Crystal record: Pb2Sn3HgTe6 (Cm)

Pb2Sn3HgTe6 was modelled from Pb2Sn3HgS6 (Cm; itself made from PbS by substitution) by replacing S by Te.

We optimised the atoms and lattice with plane-wave r2SCAN in our DFT code, keeping the symmetry. For comparison we relaxed it with PBEsol (our DFT code) and the machine-learned potential SevenNet-l3i5.

Computing times, on virtual CPUs of a shared AMD EPYC server
Method | k-points | One run
r2SCAN (our DFT code) | 7×4×7 | 3.7 min on 2 CPUs
PBEsol (our DFT code) | 7×4×7 | 2.4 min on 2 CPUs
r2SCAN+SOC (our DFT code) | 7×4×7 | 3.1 min on 8 CPUs
HSE06 (VASP) | 4×2×4 | not given
SevenNet-l3i5 | n/a | under 1 s on 1 CPU
One run is the wall time to compute the 12-atom cell from scratch, at fixed geometry with those k-points, plus any analysis of its bands, orbitals and charges, which differs between methods.

The density of states is a broadened average over interpolated bands, and can be 20% or more from the value at the Fermi level itself.

The crystal is monoclinic (Cm). Its primitive cell in extended XYZ format, in Å:
12
Lattice="0 4.5198 0 -2.0262 0 8.7029 9.888 -2.2599 0.0709" pbc="T T T"
Te 4.764 2.26 7.995
Te 2.062 0 5.02
Te 8.371 0 6.532
Te 9.366 0 2.292
Te 5.707 2.26 3.696
Te 3.196 0 0.812
Sn 2.664 2.26 2.932
Sn -0.986 0 4.36
Sn 6.277 0 1.535
Hg 5.185 0 5.88
Pb 7.861 2.26 8.757
Pb 1.578 2.26 7.254

Property | Method and value
Formation energy (eV/atom) | r2SCAN gives −0.297, PBEsol gives −0.266, SevenNet-l3i5 gives −0.290
Volume per atom (Å³) | r2SCAN gives 32.47, PBEsol gives 31.15, SevenNet-l3i5 gives 33.27
Bulk modulus (GPa) | PBEsol gives 47, SevenNet-l3i5 gives 35
Density of states within 0.4 eV of E_F (states/eV per atom) | r2SCAN gives 0.28, PBEsol gives 0.30
Shear modulus (GPa) | PBEsol gives 19, SevenNet-l3i5 gives 17

It has no band gap in r2SCAN. VdW-DF2 in the program VASP has no result, as its relaxation didn't settle in 14 steps. The hybrid HSE06 in our DFT code has no result, as it relaxes the crystal to another structure.

At 0 K, r2SCAN finds a vibration that is very soft or unstable, though PBEsol finds no imaginary vibration at the zone centre.